Relaxed structures: GeSiCSn

In GeSiCSn, one C atom in 7 was replaced by N or P. All runs used one cell of 28 atoms, in which the atoms and the lattice relaxed.

N substituting for C in GeSiCSn (R3m), 1 in 7, relaxed in PBE:
{"group": "R3", "cell": {"a": 10.021, "c": 18.477}, "sites": [["C", "9b", 0.0458, 0.2366, 0.8539], ["C", "9b", 0.1425, 0.7131, 0.1875], ["Ge", "3a", 0, 0, 0.7029], ["Ge", "9b", 0.047, 0.2372, 0.37], ["Ge", "9b", 0.1442, 0.7144, 0.7044], ["N", "3a", 0, 0, 0.187], ["Si", "3a", 0, 0, 0.0879], ["Si", "9b", 0.047, 0.2375, 0.7513], ["Si", "9b", 0.1421, 0.7138, 0.0849], ["Sn", "3a", 0, 0, 0.5593], ["Sn", "9b", 0.0488, 0.2436, 0.2257], ["Sn", "9b", 0.1426, 0.7131, 0.5599]]}

P substituting for C in GeSiCSn (R3m), 1 in 7, relaxed in PBE:
{"group": "R3", "cell": {"a": 10.139, "c": 18.655}, "sites": [["C", "9b", 0.0424, 0.2316, 0.8551], ["C", "9b", 0.1451, 0.7112, 0.1865], ["Ge", "3a", 0, 0, 0.7037], ["Ge", "9b", 0.049, 0.2404, 0.3724], ["Ge", "9b", 0.1381, 0.7171, 0.7019], ["P", "3a", 0, 0, 0.19], ["Si", "3a", 0, 0, 0.0687], ["Si", "9b", 0.046, 0.2357, 0.7533], ["Si", "9b", 0.1438, 0.7153, 0.0847], ["Sn", "3a", 0, 0, 0.5588], ["Sn", "9b", 0.0538, 0.2689, 0.2304], ["Sn", "9b", 0.1386, 0.7104, 0.5585]]}
